Orthorhombic ScZnIn2 from first principles

The starting structure is a calculated one from the Open Quantum Materials Database.

We optimised the atoms and lattice with plane-wave r2SCAN in our DFT code, keeping the symmetry. For comparison we relaxed it with PBEsol (our DFT code) and the machine-learned potential PET-OMat-S.

Computing times, on virtual CPUs of a shared AMD EPYC server
Method | k-points | One run
r2SCAN (our DFT code) | 7×7×7 | 66 s on 1 CPU
r2SCAN (VASP) | 7×7×7 | not given
PBEsol (our DFT code) | 7×7×7 | 65 s on 1 CPU
mBEEF (VASP) | 7×7×7 | not given
r2SCAN+rVV10 (our DFT code) | 7×7×7 | 43 s on 1 CPU
HSE06 (our DFT code) | 7×7×7 | 57 s on 8 CPUs
PET-OMat-S | n/a | under 1 s on 1 CPU
One run is the wall time to compute the 8-atom cell from scratch, at fixed geometry with those k-points, plus any analysis of its bands, orbitals and charges, which differs between methods.

The density of states is a broadened average over interpolated bands, and can be 20% or more from the value at the Fermi level itself.

{"space_group": "Cmcm (No. 63)", "abc_angstrom": [6.219, 10.491, 5.012], "angles": [90, 90, 90], "sites": [["Sc", "4c", 0, 0.1657, 0.75], ["Zn", "4c", 0, 0.3313, 0.25], ["In", "8g", 0.2595, 0.0859, 0.25]]}

At 0 K, PBEsol finds no imaginary vibration at the zone centre.

Property | r2SCAN | PBEsol | PET-OMat-S
Formation energy (eV/atom) | −0.333 | −0.307 | −0.270
Volume per atom (Å³) | 20.44 | 19.92 | 21.16
Bulk modulus (GPa) | n/a | 74 | 58
Density of states at E_F (states/eV per atom) | 0.33 | 0.37 | n/a
Shear modulus (GPa) | n/a | 34 | 22
Debye temperature from elasticity (K) | n/a | 268 | 219
Highest phonon at Γ (cm⁻¹) | n/a | 232 | 204

It has no band gap in r2SCAN, and the states at the Fermi level are mainly Sc d and In p. It has none in HSE06 either.